Tetragonal SrCaCu2Si2 from first principles

This crystal was built from SrCaIr2Si2 (P4mm) by replacing Ir by Cu.

How was it computed?
The DFT code relaxed the cell in PBEsol, with the DFT code's soft PAW datasets, plane waves to 420 eV, Gaussian smearing of 0.1 eV. A copy was also relaxed with the hybrid HSE06.

Computing times, on virtual CPUs of a shared AMD EPYC server
Method | k-points | One run
PBEsol | 10×10×6 | 46 s on 1 CPU
r2SCAN | 10×10×6 | 80 s on 1 CPU
HSE06 | 8×8×5 | 62 s on 4 CPUs
HSE12s+SOC | 8×8×5 | 2.2 min on 16 CPUs
One run is the wall time to compute the 6-atom cell from scratch, at fixed geometry with those k-points, plus any analysis of its bands, orbitals and charges, which differs between methods.

The plasma energy is the unscreened one, from the bands' slopes on the Fermi surface, which was sampled on a fine grid of its own, and not on the k-mesh. It is not the plasmon's energy, which is shifted by transitions between bands. Among metals that have been measured, Drude fits to optical data mostly come within 10% of such values for simple and noble metals. They are up to about 40% lower for transition metals and their compounds, and lower still for strongly correlated ones. The mean over directions is a root mean square, and can be far from the value in any one direction: here the values in the basal plane and along c differ by a factor of up to 2.5. The resistivity is only the part that phonons cause in a perfect, ordered crystal, by the Boltzmann equation with harmonic phonons and no thermal expansion. In tests, half of 74 compounds measured 1.1 to 2 times r2SCAN's value, or 1.2 to 2.1 times PBEsol's, in part from their defects. A quarter measured more, carbides often several times as much, and a few about a third less than was computed. The mean over directions is the inverse of the mean conductivity, and is near a polycrystal's value. HSE06 tends to make a metal's bands too wide and its moments too large, so a GGA is often nearer to measurement.

Where are the atoms?
The crystal is tetragonal (P4mm). Its primitive cell in extended XYZ format, in Å:
6
Lattice="4.1737 0 0 0 4.1737 0 0 0 6.8688" pbc="T T T"
Si 0 0 3.272
Si 2.087 2.087 5.746
Ca 2.087 2.087 2.41
Sr 0 0 6.84
Cu 2.087 0 4.517
Cu 0 2.087 4.517

What is known of its stability?
At 0 K, PBEsol finds no imaginary vibration in a supercell of 108 atoms.

What does the calculation predict?
Method | Formation energy (eV/atom) | Volume per atom (Å³) | Resistivity from phonons at 300 K (mean over directions), in μΩ cm | Drude plasma energy (mean over directions), in eV
PBEsol | −0.390 | 19.94 | 23.4 | 4.21
HSE06 | −0.323 | 20.79 | n/a | n/a

It has no band gap in PBEsol. It has none in HSE06 or HSE12s+SOC either.